Crystal record: ScHfCo2In (Cmmm)

This crystal was modelled from ScZrCo2In (Cmmm; itself made from Zr2Ni2In by substitution) by replacing Zr by Hf.

We optimised the atoms and lattice with plane-wave LDA in VASP, keeping the symmetry. For comparison we relaxed it with the machine-learned potential MACE-MPA-0.

Computing times, on virtual CPUs of a shared server
Method | k-points | One run
LDA (VASP) | 5×5×9 | 3.4 min on 2 CPUs
MACE-MPA-0 | n/a | under 1 s on 1 CPU
One run is the wall time to compute the 10-atom cell from scratch, at fixed geometry with those k-points, plus any analysis of its bands, orbitals and charges, which differs between methods.

The density of states is a broadened average over interpolated bands, and can be 20% or more from the value at the Fermi level itself. The properties listed below are for a state with no moment on Co. The k-mesh alone can make changes of about 3% in the density of states, so its trend here is hardly resolved.

Formation energy (eV/atom): LDA gives −0.417, MACE-MPA-0 gives −0.343
Volume per atom (Å³): LDA gives 15.61, MACE-MPA-0 gives 16.74
Bulk modulus (GPa): MACE-MPA-0 gives 107
Density of states within 0.4 eV of E_F (states/eV per atom): LDA gives 0.97

It has no band gap in LDA.

At 0 K, MACE-MPA-0 finds no imaginary vibration in a supercell of 40 atoms.

The crystal is orthorhombic (Cmmm). Its primitive cell in extended XYZ format, in Å:
10
Lattice="4.8317 -4.9904 0 4.8317 4.9904 0 0 0 3.238" pbc="T T T"
Sc 4.832 -3.292 1.619
Sc 4.832 3.292 1.619
Co 8.453 0 0
Co 4.832 -1.244 0
Co 4.832 1.244 0
Co 1.211 0 0
Hf 3.196 0 1.619
Hf 6.467 0 1.619
In 2.416 2.495 0
In 2.416 -2.495 0